Relaxed structures: Pb2ZrTiO6

Biaxial strain was applied to Pb2ZrTiO6 in the (001) plane. Positive strain is tensile. The atoms and the rest of the lattice relaxed, so that the only stress is the imposed one.

Pb2ZrTiO6 (P4mm), -2.4% biaxial strain in the (001) plane, relaxed in PBEsol:
{"group": "P4mm", "cell": {"a": 3.893, "c": 8.914}, "sites": [["O", "1b", 0.5, 0.5, 0.0169], ["O", "1b", 0.5, 0.5, 0.4874], ["O", "2c", 0, 0.5, 0.252], ["O", "2c", 0, 0.5, 0.7298], ["Pb", "1a", 0, 0, 0.0812], ["Pb", "1a", 0, 0, 0.5522], ["Ti", "1b", 0.5, 0.5, 0.2907], ["Zr", "1b", 0.5, 0.5, 0.7983]]}

Pb2ZrTiO6 (P4mm), -1.2% biaxial strain in the (001) plane, relaxed in PBEsol:
{"group": "P4mm", "cell": {"a": 3.941, "c": 8.64}, "sites": [["O", "1b", 0.5, 0.5, 0.02], ["O", "1b", 0.5, 0.5, 0.4917], ["O", "2c", 0, 0.5, 0.254], ["O", "2c", 0, 0.5, 0.7308], ["Pb", "1a", 0, 0, 0.079], ["Pb", "1a", 0, 0, 0.5485], ["Ti", "1b", 0.5, 0.5, 0.2878], ["Zr", "1b", 0.5, 0.5, 0.7935]]}

Pb2ZrTiO6 (P4mm), +1.2% biaxial strain in the (001) plane, relaxed in PBEsol:
{"group": "P4mm", "cell": {"a": 4.037, "c": 8.289}, "sites": [["O", "1b", 0.5, 0.5, 0.0228], ["O", "1b", 0.5, 0.5, 0.4965], ["O", "2c", 0, 0.5, 0.2561], ["O", "2c", 0, 0.5, 0.7339], ["Pb", "1a", 0, 0, 0.0772], ["Pb", "1a", 0, 0, 0.546], ["Ti", "1b", 0.5, 0.5, 0.2826], ["Zr", "1b", 0.5, 0.5, 0.7851]]}

Pb2ZrTiO6 (P4mm), +2.4% biaxial strain in the (001) plane, relaxed in PBEsol:
{"group": "P4mm", "cell": {"a": 4.085, "c": 8.174}, "sites": [["O", "1b", 0.5, 0.5, 0.0232], ["O", "1b", 0.5, 0.5, 0.4975], ["O", "2c", 0, 0.5, 0.2564], ["O", "2c", 0, 0.5, 0.7356], ["Pb", "1a", 0, 0, 0.0773], ["Pb", "1a", 0, 0, 0.5464], ["Ti", "1b", 0.5, 0.5, 0.2801], ["Zr", "1b", 0.5, 0.5, 0.7817]]}

Pb2ZrTiO6 (P4mm), +2.4% biaxial strain in the (001) plane, other dimensions held, relaxed in PBEsol:
{"group": "P4mm", "cell": {"a": 4.085, "c": 8.438}, "sites": [["O", "1b", 0.5, 0.5, 0.0181], ["O", "1b", 0.5, 0.5, 0.4919], ["O", "2c", 0, 0.5, 0.2542], ["O", "2c", 0, 0.5, 0.7334], ["Pb", "1a", 0, 0, 0.0829], ["Pb", "1a", 0, 0, 0.5527], ["Ti", "1b", 0.5, 0.5, 0.2831], ["Zr", "1b", 0.5, 0.5, 0.7863]]}
